Relaxed structures: Zr2InC

One point defect at a time was put into Zr2InC: In vacancy; Zr-on-In antisite; Zr interstitial. The perfect cell has 32 atoms. Its lattice was held, and the atoms relaxed.

A neutral In vacancy in Zr2InC (P63/mmc), 32-atom cell, relaxed in r2SCAN (VASP):
{"group": "P-6m2", "cell": {"a": 6.727, "c": 15.041}, "sites": [["C", "2i", "2/3", "1/3", 0.2483], ["C", "6n", 0.1667, 0.3335, 0.2482], ["In", "1d", "1/3", "2/3", 0.5], ["In", "3j", 0.0008, 0.5004, 0], ["In", "3k", 0.3334, 0.1667, 0.5], ["Zr", "2g", 0, 0, 0.3303], ["Zr", "2h", "1/3", "2/3", 0.166], ["Zr", "6n", 0.001, 0.5005, 0.3311], ["Zr", "6n", 0.3374, 0.1687, 0.1667]]}

A neutral Zr-on-In antisite in Zr2InC (P63/mmc), 32-atom cell, relaxed in r2SCAN (VASP):
{"group": "P-6m2", "cell": {"a": 6.727, "c": 15.041}, "sites": [["C", "2i", "2/3", "1/3", 0.2518], ["C", "6n", 0.1666, 0.3332, 0.2523], ["In", "1d", "1/3", "2/3", 0.5], ["In", "3j", 0.5044, 0.0087, 0], ["In", "3k", 0.3322, 0.1661, 0.5], ["Zr", "1a", 0, 0, 0], ["Zr", "2g", 0, 0, 0.3343], ["Zr", "2h", "1/3", "2/3", 0.1655], ["Zr", "6n", 0.0007, 0.5004, 0.3332], ["Zr", "6n", 0.3327, 0.1663, 0.1687]]}

A neutral Zr-on-In antisite in Zr2InC (P63/mmc), 32-atom cell, relaxed in PBEsol (Quantum ESPRESSO):
{"group": "P-6m2", "cell": {"a": 6.658, "c": 14.922}, "sites": [["C", "2i", "2/3", "1/3", 0.2511], ["C", "6n", 0.1666, 0.3332, 0.2515], ["In", "1d", "1/3", "2/3", 0.5], ["In", "3j", 0.5037, 0.0074, 0], ["In", "3k", 0.3324, 0.1662, 0.5], ["Zr", "1a", 0, 0, 0], ["Zr", "2g", 0, 0, 0.3339], ["Zr", "2h", "1/3", "2/3", 0.1654], ["Zr", "6n", 0.0006, 0.5003, 0.3329], ["Zr", "6n", 0.3331, 0.1665, 0.1681]]}

A neutral Zr interstitial in Zr2InC (P63/mmc), 32-atom cell, relaxed in r2SCAN (VASP):
33
Lattice="6.7275 0 0 -3.3637 5.8262 0 0 0 15.0409" pbc="T T T"
Zr -1.749 4.863 1.097
Zr -0.071 1.961 1.198
Zr 3.322 1.993 1.18
Zr 1.568 4.865 1.179
In 2.343 0.512 3.721
In 4.964 1.045 3.721
In 1.532 2.963 3.721
Zr -1.053 3.65 3.721
In 3.312 4.918 3.721
Zr -0.071 1.961 6.243
Zr 3.322 1.993 6.261
Zr -1.749 4.863 6.344
Zr 1.568 4.865 6.262
C 3.303 0.034 7.538
C 6.629 0.007 7.536
C 1.612 2.938 7.523
C 4.985 2.922 7.569
Zr 1.604 0.998 8.741
Zr 4.974 0.985 8.755
Zr -0.065 3.899 8.769
Zr 3.282 3.894 8.767
In 3.279 1.936 11.241
In -0.056 1.971 11.241
In -1.761 4.891 11.241
In 1.618 4.869 11.241
Zr 1.604 0.998 13.741
Zr 4.974 0.985 13.727
Zr -0.065 3.899 13.713
Zr 3.282 3.894 13.715
C 3.303 0.034 14.944
C 6.629 0.007 14.946
C 4.985 2.922 14.913
C 1.612 2.938 14.959
